Computed properties of K6Cl5Br (C2/m)

The starting structure is that of KCl (Fm-3m), with 1/6 of the Cl replaced by Br in one ordered arrangement.

Method
We optimised the atoms and lattice with plane-wave PBEsol in VASP, keeping the symmetry. For comparison we relaxed it with the machine-learned potential PET-OMat-S.

Computing times, on virtual CPUs of a shared server
Method | k-points | One run
PBEsol (VASP) | 6×4×6 | not given
TPSS (Quantum ESPRESSO) | 6×4×6 | 3.4 min on 16 CPUs
PET-OMat-S | n/a | under 1 s on 1 CPU
One run is the wall time to compute the 12-atom cell from scratch, at fixed geometry with those k-points, plus any analysis of its bands, orbitals and charges, which differs between methods.

The formation energy's elemental references include the Br2 molecule.

Structure
{"space_group": "C2/m (No. 12)", "abc_angstrom": [23.145, 4.453, 7.718], "angles": [90, 109.47, 90], "sites": [["Cl", "4i", 0.3307, 0, 0.4957], ["Cl", "4i", 0.8332, 0, 0.0016], ["Cl", "2c", 0, 0, 0.5], ["K", "4i", 0.4153, 0, 0.2555], ["K", "4i", 0.0874, 0, 0.2609], ["K", "4i", 0.7488, 0, 0.2456], ["Br", "2b", 0, 0.5, 0]]}

Properties
Property | Method and value
Formation energy (eV/atom) | PBEsol gives −1.959, PET-OMat-S gives −2.061
Bulk modulus (GPa) | PBEsol gives 18, PET-OMat-S gives 15
Shear modulus (GPa) | PBEsol gives 10, PET-OMat-S gives 9

Stability
At 0 K, PBEsol finds no imaginary vibration at the zone centre.